Relaxed structures: MgNd2Ni2

Films of MgNd2Ni2 with (100) faces were cut to different thicknesses. Each has the bulk's composition, and bare surfaces. The in-plane lattice was held at the bulk's, and all atoms relaxed.

MgNd2Ni2 (P4/mbm), spin-polarized, relaxed in PBEsol:
{"group": "P4/mbm", "cell": {"a": 7.338, "c": 3.756}, "sites": [["Mg", "2b", 0, 0, 0.5], ["Nd", "4g", 0.1687, 0.6687, 0], ["Ni", "4h", 0.1252, 0.3748, 0.5]]}

MgNd2Ni2 (P4/mbm), spin-polarized, relaxed in r2SCAN:
{"group": "P4/mbm", "cell": {"a": 7.512, "c": 3.801}, "sites": [["Mg", "2b", 0, 0, 0.5], ["Nd", "4g", 0.1703, 0.6703, 0], ["Ni", "4h", 0.1205, 0.3795, 0.5]]}

The (100) surface of MgNd2Ni2 (P4/mbm), 3.7 Å film, spin-polarized, relaxed in PBEsol:
5
Lattice="7.3382 0 0 0 3.7552 0 0 0 15.4776" pbc="T T F"
Nd 4.391 0 6.198
Ni 2.533 1.878 7.492
Mg 0 1.878 7.739
Ni 4.805 1.878 7.986
Nd 2.947 0 9.28

The (100) surface of MgNd2Ni2 (P4/mbm), 3.7 Å film, spin-polarized, relaxed in r2SCAN:
5
Lattice="7.5114 0 0 0 3.8021 0 0 0 15.4776" pbc="T T F"
Nd 4.534 0 6.141
Ni 2.6 1.901 7.582
Mg 0 1.901 7.739
Ni 4.911 1.901 7.895
Nd 2.977 0 9.336
